Relaxed structures: Ni6AuZn5

Films of Ni6AuZn5 with (001) faces were cut to different thicknesses. Each has the bulk's composition, and bare surfaces. Indices refer to the conventional cell of the ordered crystal (P2/m). On the tetragonal axes of the simpler crystal in which Zn and Au aren't told apart, (001) is of the type {101}. The in-plane lattice was held at the bulk's, and all atoms relaxed.

Ni6AuZn5 (P2/m), relaxed in PBEsol:
{"group": "P2/m", "cell": {"a": 4.237, "b": 5.404, "c": 6.293, "beta": 98.18}, "sites": [["Au", "1d", 0.5, 0, 0], ["Ni", "2i", 0, 0.2631, 0], ["Ni", "4o", 0.3209, 0.2545, 0.6566], ["Zn", "1e", 0.5, 0.5, 0], ["Zn", "2m", 0.1699, 0, 0.3307], ["Zn", "2n", 0.1731, 0.5, 0.3312]]}

Ni6AuZn5 (P2/m), relaxed in r2SCAN+rVV10:
{"group": "P2/m", "cell": {"a": 4.215, "b": 5.433, "c": 6.296, "beta": 99.07}, "sites": [["Au", "1d", 0.5, 0, 0], ["Ni", "2i", 0, 0.2639, 0], ["Ni", "4o", 0.3184, 0.2547, 0.656], ["Zn", "1e", 0.5, 0.5, 0], ["Zn", "2m", 0.1715, 0, 0.3306], ["Zn", "2n", 0.175, 0.5, 0.331]]}

The (001) surface of Ni6AuZn5 (P2/m), 6.2 Å film, relaxed in r2SCAN:
12
Lattice="4.2298 0 0 0 5.4575 0 0 0 17.2797" pbc="T T F"
Zn 1.404 2.729 6.446
Zn 1.373 0 6.511
Ni 3.541 1.44 6.608
Ni 3.541 4.018 6.608
Au 3.003 0 8.64
Ni 0.888 1.459 8.64
Zn 3.003 2.729 8.64
Ni 0.888 3.998 8.64
Ni 2.465 1.44 10.672
Ni 2.465 4.018 10.672
Zn 0.403 0 10.768
Zn 0.372 2.729 10.833

The (001) surface of Ni6AuZn5 (P2/m), 6.2 Å film, relaxed in PBEsol:
12
Lattice="4.2374 0 0 0 5.4042 0 0 0 17.2797" pbc="T T F"
Zn 1.427 2.702 6.449
Zn 1.399 0 6.512
Ni 3.567 1.421 6.612
Ni 3.567 3.984 6.612
Au 3.008 0 8.64
Ni 0.89 1.435 8.64
Zn 3.008 2.702 8.64
Ni 0.89 3.969 8.64
Ni 2.45 1.421 10.668
Ni 2.45 3.984 10.668
Zn 0.38 0 10.768
Zn 0.353 2.702 10.83

The (001) surface of Ni6AuZn5 (P2/m), 6.2 Å film, relaxed in r2SCAN+rVV10:
12
Lattice="4.2149 0 0 0 5.4323 0 0 0 17.2797" pbc="T T F"
Zn 1.402 2.716 6.45
Zn 1.373 0 6.511
Ni 3.531 1.43 6.611
Ni 3.531 4.003 6.611
Au 2.992 0 8.64
Ni 0.885 1.451 8.64
Zn 2.992 2.716 8.64
Ni 0.885 3.981 8.64
Ni 2.454 1.43 10.669
Ni 2.454 4.003 10.669
Zn 0.397 0 10.769
Zn 0.368 2.716 10.83

The (001) surface of Ni6AuZn5 (P2/m), 12.5 Å film, relaxed in r2SCAN (doubtful: the cells may differ in a second way, such as a distortion that only some of them made, so their differences needn't come from the stated change):
24
Lattice="4.2298 0 0 0 5.4575 0 0 0 23.5111" pbc="T T F"
Zn 0.277 2.729 6.222
Zn 0.278 0 6.343
Ni 2.392 1.469 6.693
Ni 2.392 3.989 6.693
Ni 0.276 1.447 8.344
Ni 0.276 4.01 8.344
Au 2.391 0 8.768
Zn 2.391 2.729 8.815
Zn 0.275 0 10.486
Zn 0.275 2.729 10.496
Ni 2.39 1.388 10.975
Ni 2.39 4.07 10.975
Ni 0.274 1.388 12.536
Ni 0.274 4.07 12.536
Zn 2.389 0 13.025
Zn 2.389 2.729 13.015
Au 0.274 0 14.743
Zn 0.274 2.729 14.696
Ni 2.388 1.447 15.167
Ni 2.388 4.01 15.167
Ni 0.272 1.469 16.818
Ni 0.272 3.989 16.818
Zn 2.387 0 17.168
Zn 2.387 2.729 17.289

The (001) surface of Ni6AuZn5 (P2/m), 12.5 Å film, relaxed in PBEsol (doubtful: the cells may differ in a second way, such as a distortion that only some of them made, so their differences needn't come from the stated change):
24
Lattice="4.2374 0 0 0 5.4042 0 0 0 23.5111" pbc="T T F"
Zn 0.278 2.702 6.219
Zn 0.278 0 6.329
Ni 2.397 1.446 6.7
Ni 2.397 3.958 6.7
Ni 0.277 1.425 8.332
Ni 0.277 3.98 8.332
Au 2.395 0 8.781
Zn 2.395 2.702 8.823
Zn 0.276 0 10.471
Zn 0.276 2.702 10.484
Ni 2.394 1.372 10.987
Ni 2.394 4.032 10.987
Ni 0.275 1.372 12.524
Ni 0.275 4.032 12.524
Zn 2.393 0 13.04
Zn 2.393 2.702 13.028
Au 0.274 0 14.73
Zn 0.274 2.702 14.688
Ni 2.392 1.425 15.179
Ni 2.392 3.98 15.179
Ni 0.272 1.446 16.811
Ni 0.272 3.958 16.811
Zn 2.391 0 17.182
Zn 2.391 2.702 17.292

The (001) surface of Ni6AuZn5 (P2/m), 12.5 Å film, relaxed in r2SCAN+rVV10 (doubtful: the cells may differ in a second way, such as a distortion that only some of them made, so their differences needn't come from the stated change):
24
Lattice="4.2149 0 0 0 5.4323 0 0 0 23.5111" pbc="T T F"
Zn 0.276 2.716 6.232
Zn 0.276 0 6.349
Ni 2.383 1.458 6.707
Ni 2.383 3.974 6.707
Ni 0.275 1.439 8.351
Ni 0.275 3.994 8.351
Au 2.382 0 8.781
Zn 2.382 2.716 8.825
Zn 0.274 0 10.488
Zn 0.274 2.716 10.496
Ni 2.382 1.382 10.979
Ni 2.382 4.05 10.979
Ni 0.273 1.382 12.532
Ni 0.273 4.05 12.532
Zn 2.381 0 13.023
Zn 2.381 2.716 13.015
Au 0.273 0 14.73
Zn 0.273 2.716 14.686
Ni 2.38 1.439 15.16
Ni 2.38 3.994 15.16
Ni 0.272 1.458 16.804
Ni 0.272 3.974 16.804
Zn 2.379 0 17.162
Zn 2.379 2.716 17.279

The (001) surface of Ni6AuZn5 (P2/m), 18.7 Å film, relaxed in r2SCAN:
36
Lattice="4.2298 0 0 0 5.4575 0 0 0 29.7425" pbc="T T F"
Zn 1.268 2.729 6.404
Zn 1.25 0 6.474
Ni 3.393 1.448 6.627
Ni 3.393 4.009 6.627
Ni 0.787 1.453 8.574
Ni 0.787 4.005 8.574
Au 2.89 0 8.662
Zn 2.879 2.729 8.687
Zn 0.431 0 10.658
Zn 0.413 2.729 10.669
Ni 2.505 1.392 10.809
Ni 2.505 4.066 10.809
Ni 0.105 1.389 12.708
Ni 0.105 4.069 12.708
Zn 2.184 0 12.819
Zn 2.2 2.729 12.822
Au 3.891 0 14.871
Ni 1.776 1.441 14.871
Zn 3.891 2.729 14.871
Ni 1.776 4.016 14.871
Zn 1.368 0 16.924
Zn 1.353 2.729 16.92
Ni 3.447 1.389 17.034
Ni 3.447 4.069 17.034
Ni 1.047 1.392 18.934
Ni 1.047 4.066 18.934
Zn 3.122 0 19.084
Zn 3.14 2.729 19.074
Au 0.662 0 21.08
Zn 0.673 2.729 21.055
Ni 2.765 1.453 21.169
Ni 2.765 4.005 21.169
Ni 0.159 1.448 23.116
Ni 0.159 4.009 23.116
Zn 2.302 0 23.268
Zn 2.284 2.729 23.339

The (001) surface of Ni6AuZn5 (P2/m), 18.7 Å film, relaxed in PBEsol:
36
Lattice="4.2374 0 0 0 5.4042 0 0 0 29.7425" pbc="T T F"
Zn 1.314 2.702 6.419
Zn 1.298 0 6.491
Ni 3.442 1.428 6.642
Ni 3.442 3.976 6.642
Ni 0.821 1.43 8.587
Ni 0.821 3.974 8.587
Au 2.927 0 8.675
Zn 2.917 2.702 8.698
Zn 0.453 0 10.664
Zn 0.435 2.702 10.677
Ni 2.533 1.376 10.814
Ni 2.533 4.028 10.814
Ni 0.105 1.373 12.715
Ni 0.105 4.031 12.715
Zn 2.19 0 12.825
Zn 2.205 2.702 12.826
Au 3.898 0 14.871
Ni 1.779 1.419 14.871
Zn 3.898 2.702 14.871
Ni 1.779 3.985 14.871
Zn 1.369 0 16.918
Zn 1.354 2.702 16.916
Ni 3.454 1.373 17.027
Ni 3.454 4.031 17.027
Ni 1.025 1.376 18.928
Ni 1.025 4.028 18.928
Zn 3.106 0 19.079
Zn 3.123 2.702 19.066
Zn 0.642 2.702 21.045
Au 0.632 0 21.067
Ni 2.738 1.43 21.156
Ni 2.738 3.974 21.156
Ni 0.117 1.428 23.1
Ni 0.117 3.976 23.1
Zn 2.261 0 23.252
Zn 2.245 2.702 23.323

The (001) surface of Ni6AuZn5 (P2/m), 18.7 Å film, relaxed in r2SCAN+rVV10:
36
Lattice="4.2149 0 0 0 5.4323 0 0 0 29.7425" pbc="T T F"
Zn 1.152 2.716 6.424
Zn 1.137 0 6.498
Ni 3.267 1.439 6.656
Ni 3.267 3.994 6.656
Ni 0.69 1.443 8.589
Ni 0.69 3.989 8.589
Au 2.785 0 8.69
Zn 2.775 2.716 8.715
Zn 0.363 0 10.666
Zn 0.345 2.716 10.678
Ni 2.431 1.384 10.83
Ni 2.431 4.048 10.83
Ni 0.077 1.381 12.713
Ni 0.077 4.051 12.713
Zn 2.149 0 12.833
Zn 2.165 2.716 12.834
Au 3.877 0 14.871
Ni 1.77 1.431 14.871
Zn 3.877 2.716 14.871
Ni 1.77 4.001 14.871
Zn 1.391 0 16.91
Zn 1.375 2.716 16.908
Ni 3.463 1.381 17.03
Ni 3.463 4.051 17.03
Ni 1.109 1.384 18.912
Ni 1.109 4.048 18.912
Zn 3.177 0 19.076
Zn 3.195 2.716 19.065
Zn 0.765 2.716 21.027
Au 0.755 0 21.052
Ni 2.85 1.443 21.154
Ni 2.85 3.989 21.154
Ni 0.273 1.439 23.086
Ni 0.273 3.994 23.086
Zn 2.403 0 23.245
Zn 2.388 2.716 23.319
